Relaxed structures: Cu2InGaSe4

In Cu2InGaSe4, every In atom was replaced by Sc, Y or Tl. Each began in the structure of Cu2InGaSe4, and the atoms and the lattice relaxed within its symmetry.

Cu2InGaSe4 (I-42m), relaxed in N12 (VASP):
{"group": "I-42m", "cell": {"a": 5.687, "c": 11.342}, "sites": [["Cu", "4d", 0, 0.5, 0.25], ["Ga", "2b", 0, 0, 0.5], ["In", "2a", 0, 0, 0], ["Se", "8i", 0.2363, 0.2363, 0.6339]]}

Cu2InGaSe4 (I-42m), relaxed in HSEsol (VASP):
{"group": "I-42m", "cell": {"a": 5.651, "c": 11.303}, "sites": [["Cu", "4d", 0, 0.5, 0.25], ["Ga", "2b", 0, 0, 0.5], ["In", "2a", 0, 0, 0], ["Se", "8i", 0.2363, 0.2363, 0.6326]]}

Cu2InGaSe4 (I-42m), relaxed in LDA (CP2K):
{"group": "I-42m", "cell": {"a": 5.646, "c": 11.208}, "sites": [["Cu", "4d", 0, 0.5, 0.25], ["Ga", "2b", 0, 0, 0.5], ["In", "2a", 0, 0, 0], ["Se", "8i", 0.2362, 0.2362, 0.6362]]}

Cu2ScGaSe4 (I-42m), relaxed in PBEsol (our DFT code):
{"group": "I-42m", "cell": {"a": 5.73, "c": 10.939}, "sites": [["Cu", "4d", 0, 0.5, 0.25], ["Ga", "2b", 0, 0, 0.5], ["Sc", "2a", 0, 0, 0], ["Se", "8i", 0.2383, 0.2383, 0.6337]]}

Cu2ScGaSe4 (I-42m), relaxed in N12 (VASP):
{"group": "I-42m", "cell": {"a": 5.726, "c": 11.044}, "sites": [["Cu", "4d", 0, 0.5, 0.25], ["Ga", "2b", 0, 0, 0.5], ["Sc", "2a", 0, 0, 0], ["Se", "8i", 0.2389, 0.2389, 0.6313]]}

Cu2ScGaSe4 (I-42m), relaxed in HSE06 (our DFT code):
{"group": "I-42m", "cell": {"a": 5.782, "c": 11.173}, "sites": [["Cu", "4d", 0, 0.5, 0.25], ["Ga", "2b", 0, 0, 0.5], ["Sc", "2a", 0, 0, 0], ["Se", "8i", 0.2376, 0.2376, 0.6298]]}

Cu2ScGaSe4 (I-42m), relaxed in HSEsol (VASP):
{"group": "I-42m", "cell": {"a": 5.726, "c": 10.985}, "sites": [["Cu", "4d", 0, 0.5, 0.25], ["Ga", "2b", 0, 0, 0.5], ["Sc", "2a", 0, 0, 0], ["Se", "8i", 0.2371, 0.2371, 0.631]]}

Cu2YGaSe4 (I-42m), relaxed in PBEsol (our DFT code):
{"group": "I-42m", "cell": {"a": 5.912, "c": 10.732}, "sites": [["Cu", "4d", 0, 0.5, 0.25], ["Ga", "2b", 0, 0, 0.5], ["Se", "8i", 0.2267, 0.2267, 0.6392], ["Y", "2a", 0, 0, 0]]}

Cu2YGaSe4 (I-42m), relaxed in N12 (VASP):
{"group": "I-42m", "cell": {"a": 5.903, "c": 10.883}, "sites": [["Cu", "4d", 0, 0.5, 0.25], ["Ga", "2b", 0, 0, 0.5], ["Se", "8i", 0.2274, 0.2274, 0.6365], ["Y", "2a", 0, 0, 0]]}

Cu2YGaSe4 (I-42m), relaxed in HSE06 (our DFT code):
{"group": "I-42m", "cell": {"a": 5.977, "c": 10.942}, "sites": [["Cu", "4d", 0, 0.5, 0.25], ["Ga", "2b", 0, 0, 0.5], ["Se", "8i", 0.2261, 0.2261, 0.6352], ["Y", "2a", 0, 0, 0]]}

Cu2YGaSe4 (I-42m), relaxed in HSEsol (VASP):
{"group": "I-42m", "cell": {"a": 5.924, "c": 10.713}, "sites": [["Cu", "4d", 0, 0.5, 0.25], ["Ga", "2b", 0, 0, 0.5], ["Se", "8i", 0.2257, 0.2257, 0.6366], ["Y", "2a", 0, 0, 0]]}

Cu2TlGaSe4 (I-42m), relaxed in PBEsol (our DFT code):
{"group": "I-42m", "cell": {"a": 5.759, "c": 11.205}, "sites": [["Cu", "4d", 0, 0.5, 0.25], ["Ga", "2b", 0, 0, 0.5], ["Se", "8i", 0.2296, 0.2296, 0.6398], ["Tl", "2a", 0, 0, 0]]}

Cu2TlGaSe4 (I-42m), relaxed in N12 (VASP):
{"group": "I-42m", "cell": {"a": 5.772, "c": 11.288}, "sites": [["Cu", "4d", 0, 0.5, 0.25], ["Ga", "2b", 0, 0, 0.5], ["Se", "8i", 0.2292, 0.2292, 0.6376], ["Tl", "2a", 0, 0, 0]]}

Cu2TlGaSe4 (I-42m), relaxed in HSE06 (our DFT code):
{"group": "I-42m", "cell": {"a": 5.774, "c": 11.438}, "sites": [["Cu", "4d", 0, 0.5, 0.25], ["Ga", "2b", 0, 0, 0.5], ["Se", "8i", 0.2314, 0.2314, 0.6343], ["Tl", "2a", 0, 0, 0]]}

Cu2TlGaSe4 (I-42m), relaxed in HSEsol (VASP):
{"group": "I-42m", "cell": {"a": 5.699, "c": 11.282}, "sites": [["Cu", "4d", 0, 0.5, 0.25], ["Ga", "2b", 0, 0, 0.5], ["Se", "8i", 0.2316, 0.2316, 0.6352], ["Tl", "2a", 0, 0, 0]]}

Cu2TlGaSe4 (I-42m), relaxed in LDA (CP2K):
{"group": "I-42m", "cell": {"a": 5.717, "c": 11.169}, "sites": [["Cu", "4d", 0, 0.5, 0.25], ["Ga", "2b", 0, 0, 0.5], ["Se", "8i", 0.2297, 0.2297, 0.6395], ["Tl", "2a", 0, 0, 0]]}

Cu2YGaSe4 (I-42m), held on the lattice of Cu2InGaSe4, relaxed in r2SCAN (our DFT code):
{"group": "I-42m", "cell": {"a": 5.709, "c": 11.353}, "sites": [["Cu", "4d", 0, 0.5, 0.25], ["Ga", "2b", 0, 0, 0.5], ["Se", "8i", 0.2259, 0.2259, 0.6372], ["Y", "2a", 0, 0, 0]]}

Cu2YGaSe4 (I-42m), held on the lattice of Cu2InGaSe4, relaxed in PBEsol (our DFT code):
{"group": "I-42m", "cell": {"a": 5.684, "c": 11.252}, "sites": [["Cu", "4d", 0, 0.5, 0.25], ["Ga", "2b", 0, 0, 0.5], ["Se", "8i", 0.2268, 0.2268, 0.6388], ["Y", "2a", 0, 0, 0]]}

Cu2YGaSe4 (I-42m), held on the lattice of Cu2InGaSe4, relaxed in N12 (VASP):
{"group": "I-42m", "cell": {"a": 5.688, "c": 11.342}, "sites": [["Cu", "4d", 0, 0.5, 0.25], ["Ga", "2b", 0, 0, 0.5], ["Se", "8i", 0.2274, 0.2274, 0.6364], ["Y", "2a", 0, 0, 0]]}

Cu2YGaSe4 (I-42m), held on the lattice of Cu2InGaSe4, relaxed in HSE06 (our DFT code):
{"group": "I-42m", "cell": {"a": 5.719, "c": 11.468}, "sites": [["Cu", "4d", 0, 0.5, 0.25], ["Ga", "2b", 0, 0, 0.5], ["Se", "8i", 0.2261, 0.2261, 0.6352], ["Y", "2a", 0, 0, 0]]}

Cu2YGaSe4 (I-42m), held on the lattice of Cu2InGaSe4, relaxed in HSEsol (VASP):
{"group": "I-42m", "cell": {"a": 5.653, "c": 11.313}, "sites": [["Cu", "4d", 0, 0.5, 0.25], ["Ga", "2b", 0, 0, 0.5], ["Se", "8i", 0.2258, 0.2258, 0.6363], ["Y", "2a", 0, 0, 0]]}
